Relaxed structures: Cu2SiS3

In Cu2SiS3, one Si atom in 6 was replaced by Ga or Sb. All runs used one cell of 36 atoms, in which the atoms and the lattice relaxed.

Ga substituting for Si in Cu2SiS3 (Cc), 1 in 6, relaxed in r2SCAN:
36
Lattice="-1.1683 -5.566 -5.9853 -1.1665 5.5577 -5.978 8.3408 -0.0026 -5.996" pbc="T T T"
Cu 5.001 -0.97 -14.951
S 3.948 0.934 -14.275
Cu 4.053 -2.82 -11.997
Cu 4.015 0.957 -11.992
Cu 7.16 -4.601 -11.944
Ga 0.953 -0.968 -11.836
S 6.217 -2.655 -11.258
S 3.051 2.889 -11.291
S 3.087 -0.941 -11.228
S 6.131 4.616 -11.248
S 6.189 0.835 -11.091
S -0.208 0.911 -11.05
Cu 6.201 -2.737 -8.991
Cu 3.004 -0.976 -8.981
Cu 3.034 2.803 -9.023
Si 3.081 -4.647 -8.893
Cu -0.147 -2.763 -8.95
Si 6.282 0.933 -8.852
Si -0.082 0.972 -8.869
S 2.038 -2.914 -8.268
S 1.952 0.934 -8.278
S 5.204 2.649 -8.277
S -1.144 2.679 -8.219
S 2.012 4.708 -8.222
S -1.163 -0.84 -8.101
S 5.178 -0.848 -8.103
Cu 2.035 -2.824 -5.998
Cu 1.989 0.967 -5.997
Cu -1.139 2.731 -5.959
Si -1.059 -0.94 -5.862
Si 5.279 -0.937 -5.866
S 0.963 -0.943 -5.291
S 4.183 0.861 -5.16
S 0.98 2.805 -5.206
Cu 0.991 -0.964 -3.018
S -0.046 0.913 -2.245

Ga substituting for Si in Cu2SiS3 (Cc), 1 in 6, relaxed in PBEsol:
36
Lattice="-1.1427 -5.5135 -5.947 -1.1417 5.5074 -5.9415 8.2989 -0.0022 -5.9854" pbc="T T T"
Cu 5.008 -0.948 -14.881
S 3.984 0.938 -14.197
Cu 7.14 -4.568 -11.899
Cu 4.061 -2.809 -11.938
Cu 4.032 0.94 -11.936
Ga 0.977 -0.962 -11.774
S 6.193 -2.658 -11.199
S 3.114 -0.939 -11.167
S 3.049 2.831 -11.228
S 6.144 4.564 -11.192
S 6.162 0.843 -11.061
S -0.185 0.917 -11.007
Cu 6.186 -2.697 -8.955
Cu 3.039 2.791 -8.982
Si 3.083 -4.593 -8.851
Cu -0.124 -2.725 -8.895
Cu 3.018 -0.958 -8.936
Si 6.259 0.934 -8.818
Si -0.055 0.968 -8.82
S 2.035 -2.854 -8.217
S 1.987 0.934 -8.23
S -1.121 2.683 -8.161
S 5.177 2.657 -8.235
S 2.006 4.653 -8.193
S 5.153 -0.853 -8.084
S -1.144 -0.847 -8.07
Cu 2.038 -2.805 -5.969
Cu 1.999 0.946 -5.971
Cu -1.118 2.691 -5.923
Si -1.038 -0.937 -5.829
Si 5.256 -0.937 -5.845
S 0.993 -0.94 -5.257
S 4.153 0.867 -5.157
S 0.981 2.756 -5.172
Cu 0.99 -0.945 -3.008
S -0.016 0.913 -2.222

Ga substituting for Si in Cu2SiS3 (Cc), 1 in 6, relaxed in HSE06:
36
Lattice="-1.2078 -5.6284 -6.0213 -1.2068 5.6113 -6.0057 8.3781 -0.0077 -5.9795" pbc="T T T"
Cu 4.952 -1.012 -14.996
S 3.891 0.923 -14.333
Cu 7.157 -4.64 -11.955
Cu 4.026 -2.842 -12.038
Cu 3.955 0.975 -12.035
Ga 0.91 -0.975 -11.872
S 6.225 -2.654 -11.29
S 3.046 -0.949 -11.273
S 3.028 2.951 -11.339
S 6.104 4.665 -11.28
S 6.199 0.812 -11.078
S -0.256 0.896 -11.069
Cu 3.01 2.819 -9.056
Cu -0.182 -2.825 -8.992
Cu 6.211 -2.783 -9.003
Cu 2.947 -1.005 -9.014
Si 3.075 -4.72 -8.919
Si 6.297 0.921 -8.851
Si -0.127 0.969 -8.896
S 2.028 -2.987 -8.312
S 1.906 0.932 -8.315
S 5.214 2.631 -8.3
S -1.186 2.67 -8.263
S 2.003 4.766 -8.224
S -1.198 -0.828 -8.114
S 5.192 -0.84 -8.088
Cu 2.016 -2.854 -6.02
Cu 1.937 0.989 -6.023
Cu -1.172 2.765 -5.982
Si -1.089 -0.94 -5.883
Si 5.302 -0.933 -5.862
S 0.93 -0.952 -5.323
S 0.968 2.858 -5.227
S 4.207 0.847 -5.136
Cu 0.981 -0.99 -3.027
S -0.077 0.909 -2.263

Sb substituting for Si in Cu2SiS3 (Cc), 1 in 6, relaxed in r2SCAN:
36
Lattice="-1.0749 -5.5855 -6.1496 -1.0972 5.5143 -6.0796 8.4183 -0.0544 -6.2561" pbc="T T T"
Cu 5.22 -1.043 -15.419
S 4.157 0.833 -14.711
Cu 4.212 -2.825 -12.453
Cu 4.157 0.791 -12.405
Cu 7.282 -4.626 -12.316
Sb 0.865 -0.924 -12.319
S 3.228 2.761 -11.731
S 6.329 -2.69 -11.591
S 6.268 4.543 -11.558
S 3.177 -1.041 -11.523
S 6.315 0.746 -11.399
S -0.184 1.066 -11.034
Cu 3.273 2.556 -9.456
Si 3.25 -4.736 -9.338
Cu 6.364 -2.785 -9.299
Cu 3.077 -1.056 -9.252
Si 6.427 0.842 -9.137
Cu -0.009 -2.796 -9.031
Si 0.013 1.007 -8.904
S 2.246 4.519 -8.93
S 5.369 2.576 -8.578
S 2.205 -3.048 -8.513
S 5.294 -0.911 -8.391
S 2.078 0.876 -8.437
S -1.06 -0.85 -8.214
S -1.024 2.714 -8.223
Cu 2.1 -2.831 -6.206
Cu 2.079 0.932 -6.151
Si 5.363 -0.985 -6.139
Si -1.004 -0.95 -5.967
Cu -1.061 2.695 -5.955
S 4.307 0.863 -5.451
S 1.017 -0.966 -5.425
S 1.037 2.651 -5.128
Cu 1.058 -0.96 -3.128
S 0.013 0.865 -2.217

Sb substituting for Si in Cu2SiS3 (Cc), 1 in 6, relaxed in PBEsol:
36
Lattice="-1.056 -5.5453 -6.104 -1.0782 5.4556 -6.017 8.3741 -0.0636 -6.219" pbc="T T T"
Cu 5.216 -1.046 -15.298
S 4.175 0.81 -14.574
Cu 4.214 -2.849 -12.352
Cu 7.25 -4.611 -12.25
Cu 4.177 0.755 -12.296
Sb 0.904 -0.908 -12.237
S 3.215 2.68 -11.617
S 6.3 -2.711 -11.492
S 6.27 4.478 -11.453
S 3.215 -1.068 -11.423
S 6.286 0.738 -11.335
S -0.185 1.068 -10.965
Cu 3.273 2.516 -9.37
Si 3.238 -4.699 -9.256
Cu 6.333 -2.758 -9.226
Cu 3.086 -1.06 -9.176
Si 6.401 0.825 -9.072
Cu 0.003 -2.76 -8.977
Si 0.024 0.989 -8.834
S 2.229 4.441 -8.846
S 5.34 2.565 -8.498
S 2.187 -3.008 -8.428
S 2.101 0.848 -8.375
S 5.259 -0.933 -8.34
S -1.048 -0.877 -8.173
S -1.017 2.699 -8.143
Cu 2.096 -2.826 -6.15
Si 5.334 -0.998 -6.087
Cu 2.078 0.91 -6.113
Si -0.988 -0.957 -5.923
Cu -1.042 2.657 -5.898
S 1.042 -0.966 -5.378
S 4.266 0.851 -5.412
S 1.044 2.615 -5.102
Cu 1.046 -0.952 -3.105
S 0.045 0.865 -2.198

Sb substituting for Si in Cu2SiS3 (Cc), 1 in 6, relaxed in HSE06:
36
Lattice="-1.1377 -5.6377 -6.1803 -1.1653 5.5707 -6.1135 8.4342 -0.0573 -6.2019" pbc="T T T"
Cu 5.096 -1.073 -15.426
S 4.018 0.83 -14.738
Cu 4.174 -2.882 -12.463
Cu 4.073 0.841 -12.401
Cu 7.214 -4.658 -12.321
Sb 0.894 -0.902 -12.303
S 3.142 2.839 -11.739
S 6.305 -2.69 -11.581
S 6.187 4.595 -11.569
S 3.157 -1.057 -11.518
S 6.296 0.738 -11.359
S -0.288 1.012 -11.085
Cu 3.194 2.619 -9.45
Si 3.194 -4.786 -9.323
Cu 6.331 -2.831 -9.268
Cu 3.005 -1.084 -9.225
Cu -0.108 -2.811 -9.108
Si 6.402 0.841 -9.114
Si -0.071 0.993 -8.939
S 2.154 4.584 -8.85
S 5.329 2.561 -8.574
S 2.129 -3.117 -8.541
S 1.984 0.883 -8.476
S 5.277 -0.897 -8.342
S -1.111 2.696 -8.297
S -1.145 -0.828 -8.222
Cu 2.063 -2.868 -6.21
Cu 2.019 0.956 -6.169
Si 5.364 -0.984 -6.106
Si -1.049 -0.947 -5.989
Cu -1.123 2.736 -6.006
S 0.965 -0.969 -5.451
S 4.293 0.833 -5.39
S 1.015 2.763 -5.205
Cu 1.027 -0.986 -3.14
S -0.034 0.883 -2.271
